Relaxed structures: Au4In4Bi3Sb

One point defect at a time was put into Au4In4Bi3Sb: Au vacancy (next to 4 Bi, 3 In and 1 Sb); In-on-Au antisite (next to 5 In and 3 Sb); In interstitial. The perfect cell has 36 atoms. Its lattice was held, and the atoms relaxed.

Au4In4Bi3Sb (Cm), relaxed in PBEsol:
{"group": "Cm", "cell": {"a": 8.196, "b": 4.732, "c": 16.016, "beta": 99.82}, "sites": [["Au", "2a", 0.0066, 0, 0.013], ["Au", "2a", 0.2461, 0, 0.7446], ["Au", "2a", 0.2527, 0.5, 0.2522], ["Au", "2a", 0.4949, 0, 0.4902], ["Bi", "2a", 0.1844, 0, 0.5571], ["Bi", "2a", 0.3154, 0, 0.9427], ["Bi", "2a", 0.4361, 0.5, 0.8122], ["In", "2a", 0.0586, 0.5, 0.6823], ["In", "2a", 0.1918, 0.5, 0.0689], ["In", "2a", 0.3086, 0.5, 0.4308], ["In", "2a", 0.4395, 0, 0.3133], ["Sb", "2a", 0.0652, 0, 0.1926]]}

A neutral Au vacancy (next to 4 Bi, 3 In and 1 Sb) in Au4In4Bi3Sb (Cm), 36-atom cell, relaxed in PBEsol:
35
Lattice="0 -8.1959 0 -7.0979 4.098 0 2.366 -1.366 -15.7813" pbc="T T T"
Bi -2.484 -4.156 -14.931
Bi 0.139 -0.08 -14.949
Bi -4.741 0.132 -14.931
Bi 0.004 -5.474 -12.928
Bi -2.355 -1.365 -12.928
Bi -4.726 2.728 -12.902
Au -2.329 -4.091 -11.792
Au -4.72 -0.035 -11.792
Au -0.003 0.002 -11.788
In -4.716 -2.766 -10.808
In 0.037 -2.729 -10.808
In -2.373 1.37 -10.811
Bi -2.356 -4.092 -8.807
Bi -4.732 -0.011 -8.807
Bi -0.014 0.008 -8.794
Au -4.732 -2.748 -7.715
Au 0.013 -2.724 -7.715
Au -2.37 1.368 -7.711
In 0.006 -5.444 -6.783
In -2.38 -1.381 -6.783
In -4.71 2.719 -6.786
In -4.804 -2.753 -4.908
In -0.017 -2.659 -4.908
In -2.318 1.338 -4.905
Au -0.01 -5.436 -3.951
Au -2.396 -1.371 -3.951
Au -4.731 2.732 -3.956
Sb -2.372 -4.098 -3.003
Sb -4.735 0.005 -3.003
Sb 0.004 -0.002 -2.806
In -0.005 -5.554 -1.035
In -2.291 -1.317 -1.035
In -4.837 2.793 -1.029
Au -2.382 -4.099 -0.206
Au -4.739 0.014 -0.206

A neutral In-on-Au antisite (next to 5 In and 3 Sb) in Au4In4Bi3Sb (Cm), 36-atom cell, relaxed in PBEsol:
36
Lattice="0 -8.1959 0 -7.0979 4.098 0 2.366 -1.366 -15.7813" pbc="T T T"
Bi -2.377 -4.091 -14.839
Bi -4.744 0.006 -14.839
Bi -0.027 0.016 -14.838
Bi 0.018 -5.472 -12.804
Bi -2.35 -1.378 -12.804
Bi -4.723 2.727 -12.812
Au -2.349 -4.114 -11.755
Au -4.71 -0.006 -11.755
Au 0.017 -0.01 -11.746
In -4.718 -2.74 -10.771
In 0.014 -2.74 -10.771
In -2.352 1.358 -10.772
Bi -2.359 -4.101 -8.825
Bi -4.726 -0.005 -8.825
Bi 0.004 -0.003 -8.818
Au -4.721 -2.725 -7.789
Au -0.001 -2.745 -7.789
Au -2.354 1.359 -7.786
In -4.729 2.73 -6.899
In 0.005 -5.468 -6.836
In -2.36 -1.369 -6.836
In -0.099 -2.79 -5.02
In -4.731 -2.617 -5.02
In -2.276 1.314 -5.013
Au -0.003 -5.466 -3.987
Au -2.366 -1.362 -3.987
In -4.739 2.736 -3.954
Sb -2.288 -4.048 -2.984
Sb -4.736 -0.093 -2.984
Sb -0.087 0.051 -2.967
In -0.017 -5.457 -1.059
In -2.38 -1.355 -1.059
In -4.751 2.743 -0.955
Au -2.37 -4.076 -0.171
Au -4.753 -0.007 -0.171
Au -0.038 0.022 -0.151

A neutral In interstitial in Au4In4Bi3Sb (Cm), 36-atom cell, relaxed in PBEsol:
37
Lattice="0 -8.1959 0 -7.0979 4.098 0 2.366 -1.366 -15.7813" pbc="T T T"
Bi -2.444 -4.037 -14.827
Bi -0.092 0.038 -14.827
Bi -4.795 0.036 -14.608
Bi -4.795 -5.412 -12.737
Bi -0.077 -5.435 -12.737
Bi -2.405 -1.344 -12.736
Au -0.052 -8.157 -11.68
Au -2.426 -4.072 -11.68
Au -4.787 0.032 -11.628
In -4.786 -2.701 -10.705
In -0.06 -2.697 -10.745
In -2.42 1.397 -10.705
Bi -0.059 -8.14 -8.756
Bi -2.444 -4.075 -8.756
Bi -4.779 0.027 -8.733
Au -0.062 -2.696 -7.865
Au -4.79 -2.698 -7.701
Au -2.425 1.4 -7.701
In -0.062 -5.421 -6.823
In -2.415 -1.338 -6.825
In -4.8 2.765 -6.823
In -0.061 -2.697 -5.11
In -2.424 -6.79 -4.94
In -4.795 -2.702 -4.94
Au -0.063 -5.359 -4.026
Au -2.364 -1.367 -4.028
Au -4.854 2.734 -4.026
Sb -0.059 -8.042 -3.094
Sb -2.529 -4.124 -3.094
Sb -4.683 -0.028 -3.128
In -0.053 -2.701 -1.955
In -0.094 -5.591 -1.031
In -4.669 -5.319 -1.031
In -2.576 -1.245 -1.031
Au -4.896 0.095 -0.178
Au -2.365 -4.001 -0.129
Au -0.083 -0.049 -0.129
